Tetragonal CaY2SnN from first principles

The starting structure is a calculated one from the Alexandria database (agm001619146).

The geometry is from r2SCAN (our DFT code, 500 eV cutoff) under symmetry constraints. Values from PBEsol (our DFT code) follow a separate relaxation.

Computing times, on virtual CPUs of a shared AMD EPYC server
Method | k-points | One run
r2SCAN (our DFT code) | 8×8×8 | 43 s on 1 CPU
PBEsol (our DFT code) | 8×8×8 | 25 s on 1 CPU
rSCAN (VASP) | 8×8×8 | not given
HSE06 (our DFT code) | 7×7×7 | 34 s on 4 CPUs
One run is the wall time to compute the 5-atom cell from scratch, at fixed geometry with those k-points, plus any analysis of its bands, orbitals and charges, which differs between methods.

The plasma energy is the unscreened one, from the bands' slopes on the Fermi surface, which was sampled on a fine grid of its own, and not on the k-mesh. It is not the plasmon's energy, which is shifted by transitions between bands. Among metals that have been measured, Drude fits to optical data mostly come within 10% of such values for simple and noble metals. They are up to about 40% lower for transition metals and their compounds, and lower still for strongly correlated ones. The mean over directions is a root mean square. The resistivity is only the part that phonons cause in a perfect, ordered crystal, by the Boltzmann equation with harmonic phonons and no thermal expansion. In tests, half of 74 compounds measured 1.1 to 2 times r2SCAN's value, or 1.2 to 2.1 times PBEsol's, in part from their defects. A quarter measured more, carbides often several times as much, and a few about a third less than was computed. The mean over directions is the inverse of the mean conductivity, and is near a polycrystal's value.

Tetragonal, P4/mmm (No. 123), with a = 4.791 Å, c = 4.842 Å
N 1b (0, 0, 1/2)
Ca 1a (0, 0, 0)
Y 2e (0, 1/2, 1/2)
Sn 1c (1/2, 1/2, 0)

At 0 K, r2SCAN finds no imaginary vibration in a supercell of 135 atoms.

Property | Method and value
Formation energy (eV/atom) | r2SCAN gives −1.209, PBEsol gives −1.152
Volume per atom (Å³) | r2SCAN gives 22.23, PBEsol gives 21.57
Resistivity from phonons at 300 K (mean over directions), in μΩ cm | r2SCAN gives 37.2, PBEsol gives 34.6
Drude plasma energy (mean over directions), in eV | r2SCAN gives 3.29, PBEsol gives 3.17

It has no band gap in r2SCAN, and the states at the Fermi level are mainly Y d. It has none in HSE06 either.